Relaxed structures: TiV2Ir

In TiV2Ir, every Ir atom was replaced by Cu, Ru or Au. Each began in the structure of TiV2Ir, and the atoms and the lattice relaxed within its symmetry.

TiV2Ir (F-43m), relaxed in vdW-DF-cx (VASP):
{"group": "F-43m", "cell": {"a": 6.031}, "sites": [["Ir", "4d", 0.25, 0.25, 0.75], ["Ti", "4a", 0, 0, 0], ["V", "4b", 0, 0, 0.5], ["V", "4c", 0.25, 0.25, 0.25]]}

TiV2Ir (F-43m), relaxed in MS1 (VASP):
{"group": "F-43m", "cell": {"a": 6.055}, "sites": [["Ir", "4d", 0.25, 0.25, 0.75], ["Ti", "4a", 0, 0, 0], ["V", "4b", 0, 0, 0.5], ["V", "4c", 0.25, 0.25, 0.25]]}

TiV2Ir (F-43m), relaxed in vdW-DF-C09 (SIESTA):
{"group": "F-43m", "cell": {"a": 6.026}, "sites": [["Ir", "4d", 0.25, 0.25, 0.75], ["Ti", "4a", 0, 0, 0], ["V", "4b", 0, 0, 0.5], ["V", "4c", 0.25, 0.25, 0.25]]}

TiV2Cu (F-43m), relaxed in PBEsol (our DFT code):
{"group": "F-43m", "cell": {"a": 5.965}, "sites": [["Cu", "4d", 0.25, 0.25, 0.75], ["Ti", "4a", 0, 0, 0], ["V", "4b", 0, 0, 0.5], ["V", "4c", 0.25, 0.25, 0.25]]}

TiV2Cu (F-43m), relaxed in vdW-DF-cx (VASP):
{"group": "F-43m", "cell": {"a": 5.978}, "sites": [["Cu", "4d", 0.25, 0.25, 0.75], ["Ti", "4a", 0, 0, 0], ["V", "4b", 0, 0, 0.5], ["V", "4c", 0.25, 0.25, 0.25]]}

TiV2Cu (F-43m), relaxed in MS1 (VASP):
{"group": "F-43m", "cell": {"a": 6.011}, "sites": [["Cu", "4d", 0.25, 0.25, 0.75], ["Ti", "4a", 0, 0, 0], ["V", "4b", 0, 0, 0.5], ["V", "4c", 0.25, 0.25, 0.25]]}

TiV2Cu (F-43m), relaxed in vdW-DF-C09 (SIESTA):
{"group": "F-43m", "cell": {"a": 5.964}, "sites": [["Cu", "4d", 0.25, 0.25, 0.75], ["Ti", "4a", 0, 0, 0], ["V", "4b", 0, 0, 0.5], ["V", "4c", 0.25, 0.25, 0.25]]}

TiV2Ru (F-43m), relaxed in vdW-DF-cx (VASP):
{"group": "F-43m", "cell": {"a": 6.011}, "sites": [["Ru", "4d", 0.25, 0.25, 0.75], ["Ti", "4a", 0, 0, 0], ["V", "4b", 0, 0, 0.5], ["V", "4c", 0.25, 0.25, 0.25]]}

TiV2Ru (F-43m), relaxed in MS1 (VASP):
{"group": "F-43m", "cell": {"a": 6.055}, "sites": [["Ru", "4d", 0.25, 0.25, 0.75], ["Ti", "4a", 0, 0, 0], ["V", "4b", 0, 0, 0.5], ["V", "4c", 0.25, 0.25, 0.25]]}

TiV2Ru (F-43m), relaxed in vdW-DF-C09 (SIESTA):
{"group": "F-43m", "cell": {"a": 6.012}, "sites": [["Ru", "4d", 0.25, 0.25, 0.75], ["Ti", "4a", 0, 0, 0], ["V", "4b", 0, 0, 0.5], ["V", "4c", 0.25, 0.25, 0.25]]}

TiV2Au (F-43m), relaxed in PBEsol (our DFT code):
{"group": "F-43m", "cell": {"a": 6.155}, "sites": [["Au", "4d", 0.25, 0.25, 0.75], ["Ti", "4a", 0, 0, 0], ["V", "4b", 0, 0, 0.5], ["V", "4c", 0.25, 0.25, 0.25]]}

TiV2Au (F-43m), relaxed in vdW-DF-cx (VASP):
{"group": "F-43m", "cell": {"a": 6.166}, "sites": [["Au", "4d", 0.25, 0.25, 0.75], ["Ti", "4a", 0, 0, 0], ["V", "4b", 0, 0, 0.5], ["V", "4c", 0.25, 0.25, 0.25]]}

TiV2Au (F-43m), relaxed in MS1 (VASP):
{"group": "F-43m", "cell": {"a": 6.194}, "sites": [["Au", "4d", 0.25, 0.25, 0.75], ["Ti", "4a", 0, 0, 0], ["V", "4b", 0, 0, 0.5], ["V", "4c", 0.25, 0.25, 0.25]]}

TiV2Au (F-43m), relaxed in vdW-DF-C09 (SIESTA):
{"group": "F-43m", "cell": {"a": 6.164}, "sites": [["Au", "4d", 0.25, 0.25, 0.75], ["Ti", "4a", 0, 0, 0], ["V", "4b", 0, 0, 0.5], ["V", "4c", 0.25, 0.25, 0.25]]}

TiV2Au (F-43m), held on the lattice of TiV2Ir, relaxed in r2SCAN (our DFT code):
{"group": "F-43m", "cell": {"a": 6.058}, "sites": [["Au", "4d", 0.25, 0.25, 0.75], ["Ti", "4a", 0, 0, 0], ["V", "4b", 0, 0, 0.5], ["V", "4c", 0.25, 0.25, 0.25]]}

TiV2Au (F-43m), held on the lattice of TiV2Ir, relaxed in PBEsol (our DFT code):
{"group": "F-43m", "cell": {"a": 6.018}, "sites": [["Au", "4d", 0.25, 0.25, 0.75], ["Ti", "4a", 0, 0, 0], ["V", "4b", 0, 0, 0.5], ["V", "4c", 0.25, 0.25, 0.25]]}

TiV2Au (F-43m), held on the lattice of TiV2Ir, relaxed in vdW-DF-cx (VASP):
{"group": "F-43m", "cell": {"a": 6.031}, "sites": [["Au", "4d", 0.25, 0.25, 0.75], ["Ti", "4a", 0, 0, 0], ["V", "4b", 0, 0, 0.5], ["V", "4c", 0.25, 0.25, 0.25]]}

TiV2Au (F-43m), held on the lattice of TiV2Ir, relaxed in MS1 (VASP):
{"group": "F-43m", "cell": {"a": 6.055}, "sites": [["Au", "4d", 0.25, 0.25, 0.75], ["Ti", "4a", 0, 0, 0], ["V", "4b", 0, 0, 0.5], ["V", "4c", 0.25, 0.25, 0.25]]}

TiV2Au (F-43m), held on the lattice of TiV2Ir, relaxed in vdW-DF-C09 (SIESTA):
{"group": "F-43m", "cell": {"a": 6.025}, "sites": [["Au", "4d", 0.25, 0.25, 0.75], ["Ti", "4a", 0, 0, 0], ["V", "4b", 0, 0, 0.5], ["V", "4c", 0.25, 0.25, 0.25]]}
